Relaxed structures: Cu5Al11

The amount of Cd in Cu5Al11 was varied, by putting it in place of one Al atom (site 7 of 7) in cells of 32 and 16 atoms. In each cell the atoms and the lattice relaxed.

Cu5Al11 (P4mm), relaxed in PBEsol:
{"group": "P4mm", "cell": {"a": 3.871, "c": 15.355}, "sites": [["Al", "1a", 0, 0, 0.3677], ["Al", "1a", 0, 0, 0.6242], ["Al", "1b", 0.5, 0.5, 0.8828], ["Al", "2c", 0, 0.5, 0.0121], ["Al", "2c", 0, 0.5, 0.2381], ["Al", "2c", 0, 0.5, 0.4964], ["Al", "2c", 0, 0.5, 0.7534], ["Cu", "1a", 0, 0, 0.1256], ["Cu", "1a", 0, 0, 0.8819], ["Cu", "1b", 0.5, 0.5, 0.1246], ["Cu", "1b", 0.5, 0.5, 0.3667], ["Cu", "1b", 0.5, 0.5, 0.6264]]}

Cu5Al11 (P4mm), relaxed in r2SCAN+rVV10:
{"group": "P4mm", "cell": {"a": 3.863, "c": 15.312}, "sites": [["Al", "1a", 0, 0, 0.3679], ["Al", "1a", 0, 0, 0.6242], ["Al", "1b", 0.5, 0.5, 0.8826], ["Al", "2c", 0, 0.5, 0.0117], ["Al", "2c", 0, 0.5, 0.2385], ["Al", "2c", 0, 0.5, 0.4964], ["Al", "2c", 0, 0.5, 0.7534], ["Cu", "1a", 0, 0, 0.1255], ["Cu", "1a", 0, 0, 0.882], ["Cu", "1b", 0.5, 0.5, 0.1248], ["Cu", "1b", 0.5, 0.5, 0.3671], ["Cu", "1b", 0.5, 0.5, 0.626]]}

Cu5Al11 (P4mm), relaxed in HSE06:
{"group": "P4mm", "cell": {"a": 3.906, "c": 15.514}, "sites": [["Al", "1a", 0, 0, 0.3679], ["Al", "1a", 0, 0, 0.6242], ["Al", "1b", 0.5, 0.5, 0.8825], ["Al", "2c", 0, 0.5, 0.0115], ["Al", "2c", 0, 0.5, 0.2387], ["Al", "2c", 0, 0.5, 0.4965], ["Al", "2c", 0, 0.5, 0.7533], ["Cu", "1a", 0, 0, 0.1252], ["Cu", "1a", 0, 0, 0.882], ["Cu", "1b", 0.5, 0.5, 0.1249], ["Cu", "1b", 0.5, 0.5, 0.3671], ["Cu", "1b", 0.5, 0.5, 0.6263]]}

Cd substituting for Al (site 7 of 7) in Cu5Al11 (P4mm), 4.55% Cd, relaxed in r2SCAN:
{"group": "I4mm", "cell": {"a": 5.498, "c": 30.73}, "sites": [["Al", "2a", 0, 0, 0.9416], ["Al", "4b", 0, 0.5, 0.1838], ["Al", "4b", 0, 0.5, 0.3115], ["Al", "8c", 0.2466, 0.2466, 0.8756], ["Al", "8c", 0.2468, 0.2468, 0.0074], ["Al", "8c", 0.2496, 0.2496, 0.6192], ["Al", "8c", 0.2498, 0.2498, 0.2478], ["Cd", "2a", 0, 0, 0.4415], ["Cu", "2a", 0, 0, 0.0637], ["Cu", "2a", 0, 0, 0.1836], ["Cu", "2a", 0, 0, 0.3139], ["Cu", "2a", 0, 0, 0.5623], ["Cu", "2a", 0, 0, 0.6835], ["Cu", "2a", 0, 0, 0.8117], ["Cu", "4b", 0, 0.5, 0.0633], ["Cu", "4b", 0, 0.5, 0.4404]]}

Cd substituting for Al (site 7 of 7) in Cu5Al11 (P4mm), 4.55% Cd, relaxed in PBEsol:
{"group": "I4mm", "cell": {"a": 5.498, "c": 30.731}, "sites": [["Al", "2a", 0, 0, 0.9418], ["Al", "4b", 0, 0.5, 0.1837], ["Al", "4b", 0, 0.5, 0.3116], ["Al", "8c", 0.2469, 0.2469, 0.876], ["Al", "8c", 0.247, 0.247, 0.0073], ["Al", "8c", 0.2496, 0.2496, 0.619], ["Al", "8c", 0.2497, 0.2497, 0.2478], ["Cd", "2a", 0, 0, 0.4418], ["Cu", "2a", 0, 0, 0.0635], ["Cu", "2a", 0, 0, 0.1835], ["Cu", "2a", 0, 0, 0.3144], ["Cu", "2a", 0, 0, 0.5621], ["Cu", "2a", 0, 0, 0.6834], ["Cu", "2a", 0, 0, 0.8119], ["Cu", "4b", 0, 0.5, 0.0632], ["Cu", "4b", 0, 0.5, 0.4402]]}

Cd substituting for Al (site 7 of 7) in Cu5Al11 (P4mm), 4.55% Cd, relaxed in r2SCAN+rVV10:
{"group": "I4mm", "cell": {"a": 5.486, "c": 30.662}, "sites": [["Al", "2a", 0, 0, 0.9416], ["Al", "4b", 0, 0.5, 0.1838], ["Al", "4b", 0, 0.5, 0.3115], ["Al", "8c", 0.2467, 0.2467, 0.8757], ["Al", "8c", 0.2469, 0.2469, 0.0073], ["Al", "8c", 0.2496, 0.2496, 0.6192], ["Al", "8c", 0.2498, 0.2498, 0.2478], ["Cd", "2a", 0, 0, 0.4415], ["Cu", "2a", 0, 0, 0.0636], ["Cu", "2a", 0, 0, 0.1835], ["Cu", "2a", 0, 0, 0.314], ["Cu", "2a", 0, 0, 0.5623], ["Cu", "2a", 0, 0, 0.6834], ["Cu", "2a", 0, 0, 0.8117], ["Cu", "4b", 0, 0.5, 0.0632], ["Cu", "4b", 0, 0.5, 0.4407]]}

Cd substituting for Al (site 7 of 7) in Cu5Al11 (P4mm), 4.55% Cd, relaxed in HSE06:
{"group": "I4mm", "cell": {"a": 5.546, "c": 31.132}, "sites": [["Al", "2a", 0, 0, 0.9417], ["Al", "4b", 0, 0.5, 0.1837], ["Al", "4b", 0, 0.5, 0.3116], ["Al", "8c", 0.2463, 0.2463, 0.8756], ["Al", "8c", 0.2465, 0.2465, 0.0073], ["Al", "8c", 0.2495, 0.2495, 0.6193], ["Al", "8c", 0.2498, 0.2498, 0.2478], ["Cd", "2a", 0, 0, 0.4415], ["Cu", "2a", 0, 0, 0.0639], ["Cu", "2a", 0, 0, 0.1835], ["Cu", "2a", 0, 0, 0.3146], ["Cu", "2a", 0, 0, 0.5623], ["Cu", "2a", 0, 0, 0.6836], ["Cu", "2a", 0, 0, 0.8116], ["Cu", "4b", 0, 0.5, 0.0631], ["Cu", "4b", 0, 0.5, 0.4402]]}

Cd substituting for Al (site 7 of 7) in Cu5Al11 (P4mm), 9.09% Cd, relaxed in r2SCAN:
16
Lattice="3.9028 0 0 0 3.9028 0 0 0 15.4581" pbc="T T T"
Al 1.951 0 0.295
Al 0 1.951 0.295
Cu 0 0 1.992
Cu 1.951 1.951 1.99
Al 1.951 0 3.712
Al 0 1.951 3.712
Al 0 0 5.682
Cu 1.951 1.951 5.656
Al 1.951 0 7.649
Al 0 1.951 7.649
Al 0 0 9.599
Cu 1.951 1.951 9.659
Al 1.951 0 11.555
Al 0 1.951 11.555
Cu 0 0 13.537
Cd 1.951 1.951 13.669

Cd substituting for Al (site 7 of 7) in Cu5Al11 (P4mm), 9.09% Cd, relaxed in PBEsol:
16
Lattice="3.9069 0 0 0 3.9069 0 0 0 15.395" pbc="T T T"
Al 1.953 0 0.28
Al 0 1.953 0.28
Cu 0 0 1.971
Cu 1.953 1.953 1.968
Al 1.953 0 3.684
Al 0 1.953 3.684
Cu 1.953 1.953 5.625
Al 0 0 5.656
Al 1.953 0 7.621
Al 0 1.953 7.621
Al 0 0 9.573
Cu 1.953 1.953 9.632
Al 1.953 0 11.531
Al 0 1.953 11.531
Cu 0 0 13.486
Cd 1.953 1.953 13.62

Cd substituting for Al (site 7 of 7) in Cu5Al11 (P4mm), 9.09% Cd, relaxed in r2SCAN+rVV10:
16
Lattice="3.895 0 0 0 3.895 0 0 0 15.4045" pbc="T T T"
Al 1.948 0 0.286
Al 0 1.948 0.286
Cu 0 0 1.98
Cu 1.948 1.948 1.976
Al 1.948 0 3.695
Al 0 1.948 3.695
Cu 1.948 1.948 5.634
Al 0 0 5.661
Al 1.948 0 7.623
Al 0 1.948 7.623
Al 0 0 9.57
Cu 1.948 1.948 9.624
Al 1.948 0 11.521
Al 0 1.948 11.521
Cu 0 0 13.52
Cd 1.948 1.948 13.617

Cd substituting for Al (site 7 of 7) in Cu5Al11 (P4mm), 9.09% Cd, relaxed in HSE06:
16
Lattice="3.9294 0 0 0 3.9294 0 0 0 15.7473" pbc="T T T"
Al 1.965 0 0.318
Al 0 1.965 0.318
Cu 0 0 2.037
Cu 1.965 1.965 2.056
Al 1.965 0 3.802
Al 0 1.965 3.802
Al 0 0 5.796
Cu 1.965 1.965 5.766
Al 1.965 0 7.791
Al 0 1.965 7.791
Al 0 0 9.769
Cu 1.965 1.965 9.849
Al 1.965 0 11.753
Al 0 1.965 11.753
Cu 0 0 13.689
Cd 1.965 1.965 13.939
